Crystal record: NbMoSeSTe2 (P3m1)

This crystal was modelled from WMoSe2Te2 (P3m1; itself made from WSe2 by substitution) by making a 1 + 1 superlattice of Se and S (0001) planes, then replacing W by Nb.

Method
We optimised the atoms and lattice with plane-wave rev-vdW-DF2 in VASP, keeping the symmetry.

Computing times, on virtual CPUs of a shared server
Method | k-points | One run
rev-vdW-DF2 (VASP) | 13×13×3 | 2.1 min on 2 CPUs
One run is the wall time to compute the 6-atom cell from scratch, at fixed geometry with those k-points, plus any analysis of its bands, orbitals and charges, which differs between methods.

The density of states is a broadened average over interpolated bands, and can be 20% or more from the value at the Fermi level itself. The formation energy's elemental references include the S8 molecule.

Structure
The crystal is trigonal (P3m1). Its primitive cell in JSON:
{"lattice_angstrom": [[1.7266, 2.9906, 0.0], [1.7266, -2.9906, 0.0], [0.0, 0.0, -13.1636]], "species": ["S", "Se", "Mo", "Te", "Te", "Nb"], "fractional": [[0.3333, 0.6667, 0.6295], [0.0, 0.0, 0.1175], [0.0, 0.0, 0.7381], [0.3333, 0.6667, 0.8811], [0.0, 0.0, 0.3911], [0.3333, 0.6667, 0.2427]]}

Properties
Method | Formation energy (eV/atom) | Volume per atom (Å³) | Density of states at E_F (states/eV per atom)
rev-vdW-DF2 | −0.597 | 22.66 | 0.62

It has no band gap in rev-vdW-DF2.